Relaxed structures: NiAlP

Films of NiAlP with (110) faces were cut to different thicknesses. Each has the bulk's composition, and bare surfaces. Indices refer to the conventional cell of the ordered crystal (F-43m). The in-plane lattice was held at the bulk's, and all atoms relaxed.

NiAlP (F-43m), relaxed in PBEsol:
{"group": "F-43m", "cell": {"a": 5.428}, "sites": [["Al", "4c", 0.25, 0.25, 0.25], ["Ni", "4a", 0, 0, 0], ["P", "4d", 0.25, 0.25, 0.75]]}

The (110) surface of NiAlP (F-43m), 3.8 Å film, relaxed in r2SCAN:
6
Lattice="5.431 0 0 0 3.8403 0 0 0 14.9192" pbc="T T F"
Al 4.181 0 6.453
Ni 2.643 1.92 6.455
P 1.322 0 6.662
P 4.037 1.92 8.257
Ni 5.359 0 8.465
Al 1.466 1.92 8.466

The (110) surface of NiAlP (F-43m), 3.8 Å film, relaxed in PBEsol:
6
Lattice="5.4283 0 0 0 3.8384 0 0 0 14.9192" pbc="T T F"
Al 4.165 0 6.429
Ni 2.631 1.919 6.475
P 1.346 0 6.665
P 4.06 1.919 8.254
Ni 5.346 0 8.444
Al 1.451 1.919 8.49

The (110) surface of NiAlP (F-43m), 7.7 Å film, relaxed in r2SCAN:
12
Lattice="5.431 0 0 0 3.8403 0 0 0 18.7577" pbc="T T F"
Al 4.233 0 6.438
Ni 2.74 1.92 6.526
P 1.321 0 6.591
Al 1.289 1.92 8.323
P 4.045 1.92 8.371
Ni 5.381 0 8.554
Ni 2.665 1.92 10.204
P 1.33 0 10.387
Al 4.005 0 10.435
Ni 0.024 0 12.232
P 4.037 1.92 12.166
Al 1.518 1.92 12.32

The (110) surface of NiAlP (F-43m), 7.7 Å film, relaxed in PBEsol:
12
Lattice="5.4283 0 0 0 3.8384 0 0 0 18.7577" pbc="T T F"
Al 4.225 0 6.43
Ni 2.725 1.919 6.535
P 1.336 0 6.591
Al 1.29 1.919 8.336
P 4.043 1.919 8.372
Ni 5.381 0 8.544
Ni 2.667 1.919 10.213
P 1.328 0 10.385
Al 4.005 0 10.422
Ni 0.011 0 12.223
P 4.05 1.919 12.167
Al 1.51 1.919 12.328

The (110) surface of NiAlP (F-43m), 11.5 Å film, relaxed in r2SCAN:
18
Lattice="5.431 0 0 0 3.8403 0 0 0 22.5962" pbc="T T F"
Al 4.258 0 6.418
Ni 2.761 1.92 6.527
P 1.34 0 6.567
Al 1.321 1.92 8.317
P 4.058 1.92 8.376
Ni 5.403 0 8.541
Ni 2.675 1.92 10.28
P 1.32 0 10.373
Al 4.02 0 10.379
Al 1.305 1.92 12.217
P 4.035 1.92 12.223
Ni 5.39 0 12.316
Ni 2.687 1.92 14.056
P 1.342 0 14.22
Al 4.036 0 14.279
P 4.056 1.92 16.029
Ni 0.045 0 16.069
Al 1.542 1.92 16.178

The (110) surface of NiAlP (F-43m), 11.5 Å film, relaxed in PBEsol:
18
Lattice="5.4283 0 0 0 3.8384 0 0 0 22.5962" pbc="T T F"
Al 4.248 0 6.414
Ni 2.746 1.919 6.538
P 1.354 0 6.568
Al 1.319 1.919 8.331
P 4.055 1.919 8.377
Ni 5.401 0 8.536
Ni 2.676 1.919 10.283
P 1.321 0 10.37
Al 4.022 0 10.377
Al 1.308 1.919 12.219
P 4.036 1.919 12.226
Ni 5.39 0 12.313
Ni 2.686 1.919 14.061
P 1.341 0 14.219
Al 4.033 0 14.266
P 4.069 1.919 16.028
Ni 0.031 0 16.058
Al 1.533 1.919 16.182

The (110) surface of NiAlP (F-43m), 15.4 Å film, relaxed in r2SCAN:
24
Lattice="5.431 0 0 0 3.8403 0 0 0 26.4347" pbc="T T F"
Al 4.28 0 6.404
Ni 2.786 1.92 6.538
P 1.36 0 6.577
Al 1.336 1.92 8.32
P 4.073 1.92 8.387
Ni 5.415 0 8.538
Ni 2.678 1.92 10.305
P 1.328 0 10.369
Al 4.021 0 10.356
Al 1.316 1.92 12.222
P 4.034 1.92 12.239
Ni 5.391 0 12.298
Ni 2.675 1.92 14.136
P 1.319 0 14.195
Al 4.032 0 14.213
Ni 5.393 0 16.13
Al 1.305 1.92 16.079
P 4.043 1.92 16.066
Ni 2.699 1.92 17.897
P 1.358 0 18.048
Al 4.052 0 18.115
Ni 0.07 0 19.896
P 4.076 1.92 19.857
Al 1.564 1.92 20.031

The (110) surface of NiAlP (F-43m), 15.4 Å film, relaxed in PBEsol:
24
Lattice="5.4283 0 0 0 3.8384 0 0 0 26.4347" pbc="T T F"
Al 4.269 0 6.403
P 1.375 0 6.581
Ni 2.771 1.919 6.553
Al 1.333 1.919 8.334
P 4.072 1.919 8.39
Ni 5.411 0 8.536
Ni 2.677 1.919 10.309
P 1.329 0 10.368
Al 4.02 0 10.357
Al 1.317 1.919 12.225
P 4.035 1.919 12.241
Ni 5.39 0 12.298
Ni 2.675 1.919 14.137
P 1.321 0 14.193
Al 4.031 0 14.21
Ni 5.391 0 16.126
Al 1.306 1.919 16.078
P 4.043 1.919 16.067
Ni 2.697 1.919 17.898
P 1.357 0 18.045
Al 4.047 0 18.101
Ni 0.057 0 19.881
P 4.09 1.919 19.854
Al 1.555 1.919 20.032
